Computed properties of MnPd4Ni3 (I4/mmm)

MnPd4Ni3 was derived from CoPt4Ni3 (I4/mmm) by replacing Co by Mn, then replacing Pt by Pd.

How was it computed?
PBEsol: plane-wave DFT (VASP), gave the structure
PET-OMat-S: machine-learned potential, relaxed for itself
r2SCAN: meta-GGA DFT (VASP), at the PBEsol geometry

Computing times, on virtual CPUs of a shared Intel Xeon server
Method | k-points | One run
PBEsol (VASP) | 9×9×9 | not given
r2SCAN (VASP) | 9×9×9 | not given
PET-OMat-S | n/a | under 1 s on 1 CPU
PBEsol+DMFT (w2dynamics) | 10×10×10 | 17 min on 16 CPUs
One run is the wall time to compute the 8-atom cell from scratch, at fixed geometry with those k-points, plus any analysis of its bands, orbitals and charges, which differs between methods. DMFT's k-points and times are for primitive cells, which can have fewer atoms, and one run covers its bands and all the iterations of its loop.

The formation energy's elemental references include antiferromagnetic fcc Mn. The density of states is a broadened average over interpolated bands, and can be 20% or more from the value at the Fermi level itself. The spins were started parallel, and another order may lie lower. The k-mesh alone can make changes of about 3% in the density of states, so its trend here is hardly resolved.

What does the calculation predict?
Property | PBEsol | PET-OMat-S | r2SCAN
Formation energy (eV/atom) | −0.040 | −0.076 | n/a
Spin moment per atom (μB) | 0.88 | n/a | 0.96
Volume per atom (Å³) | 12.92 | 13.55 | n/a
Bulk modulus (GPa) | n/a | 154 | n/a
Density of states within 0.4 eV of E_F (states/eV per atom) | 1.32 | n/a | 0.88

It has no band gap in PBEsol, and the states at the Fermi level are mainly Ni d and Pd d. Dynamical mean-field theory (PBEsol+DMFT in w2dynamics; U = 6 eV and J = 0.76 eV on Mn d; U = 8.5 eV and J = 0.93 eV on Ni d; U = 5.1 eV and J = 0.7 eV on Pd d) describes the paramagnet at 600 K. Such results depend on U and J. The paramagnet is a metal whose carriers scatter off the localised d electrons of Mn, so no mass enhancement is given. It has unscreened d moments of up to 4.0 μB.

What is known of its stability?
At 0 K, PET-OMat-S finds no imaginary vibration in a supercell of 32 atoms.

Where are the atoms?
The crystal is tetragonal (I4/mmm). Its primitive cell in POSCAR format:
MnPd4Ni3
1.0
0 -3.7766 0
-3.7766 0 0
1.8883 -1.8883 -7.2469
Mn Ni Pd
1 3 4
Direct
0 0 0
0.5 0.5 0
0.2514 0.7486 0.4971
0.7486 0.2514 0.5029
0.6269 0.8731 0.7462
0.3731 0.1269 0.2538
0.1269 0.3731 0.7462
0.8731 0.6269 0.2538